Trigonal CrWMoC2 from first principles

CrWMoC2 was built from TiWMoC2 (R3m; itself made from Ta2VC2 by substitution) by replacing Ti by Cr.

VASP relaxed the cell in PBE, with PBE PAW potentials (C, Cr_pv, Mo_sv, W_sv), a 520 eV cutoff, Gaussian smearing of 0.1 eV. A copy was also relaxed with the machine-learned potential PET-OMat-S.

Computing times, on virtual CPUs of a shared server
Method | k-points | One run
PBE (VASP) | 13×13×13 | 2.3 min on 1 CPU
r2SCAN (VASP) | 13×13×13 | 3.4 min on 2 CPUs
PET-OMat-S | n/a | under 1 s on 1 CPU
One run is the wall time to compute the 5-atom cell from scratch, at fixed geometry with those k-points, plus any analysis of its bands, orbitals and charges, which differs between methods.

The properties listed below are for a state with no moment on Cr. The formation energy's elemental references include diamond-cubic C. The plasma energy is the unscreened one, from the bands' slopes on the Fermi surface, which was sampled on a fine grid of its own, and not on the k-mesh. It is not the plasmon's energy, which is shifted by transitions between bands. Among metals that have been measured, Drude fits to optical data mostly come within 10% of such values for simple and noble metals. They are up to about 40% lower for transition metals and their compounds, and lower still for strongly correlated ones. The mean over directions is a root mean square. Spin-orbit coupling can matter with W: in tests on metals with 5d elements, it lowered the plasma energy by 5% typically and 17% at most. The product ρλ of resistivity and mean free path follows from the Fermi surface alone, which was sampled on a fine grid of its own, and not on the k-mesh. It assumes one mean free path λ for all electrons, and gives neither ρ nor λ by itself. The smaller it is, the less resistivity a thin film's or wire's surfaces add. As a guide to real films it is rough: among metals that have been measured, fits to resistivity against thickness match it for some, and are larger for most, at times tenfold. The mean over directions is a harmonic one, and can be far from the value in any one direction: here the values in the basal plane and along c differ by a factor of up to 2.1. Spin-orbit coupling can matter with W: in tests on W and Pt, it raised ρλ by 10 to 25%.

data_CrWMoC2
_symmetry_space_group_name_H-M 'R3m'
_symmetry_Int_Tables_number 160
_cell_length_a 2.984
_cell_length_b 2.984
_cell_length_c 21.378
_cell_angle_alpha 90
_cell_angle_beta 90
_cell_angle_gamma 120
loop_
_atom_site_label
_atom_site_fract_x
_atom_site_fract_y
_atom_site_fract_z
C1 0 0 0.3937
C2 0 0 0.6002
Cr1 0 0 0.225
Mo1 0 0 0.9959
W1 0 0 0.7853

Method | Formation energy (eV/atom) | Volume per atom (Å³) | Drude plasma energy (mean over directions), in eV | Resistivity times mean free path, ρλ (mean over directions), in 10⁻¹⁶ Ω m²
PBE | 0.027 | 10.99 | 4.49 | 9.48
PET-OMat-S | 0.027 | 10.99 | n/a | n/a

It has no band gap in PBE, and the states at the Fermi level are mainly Cr d, Mo d and W d.

At 0 K, PET-OMat-S finds no imaginary vibration in a supercell of 80 atoms. In PBE it is unstable against its elements.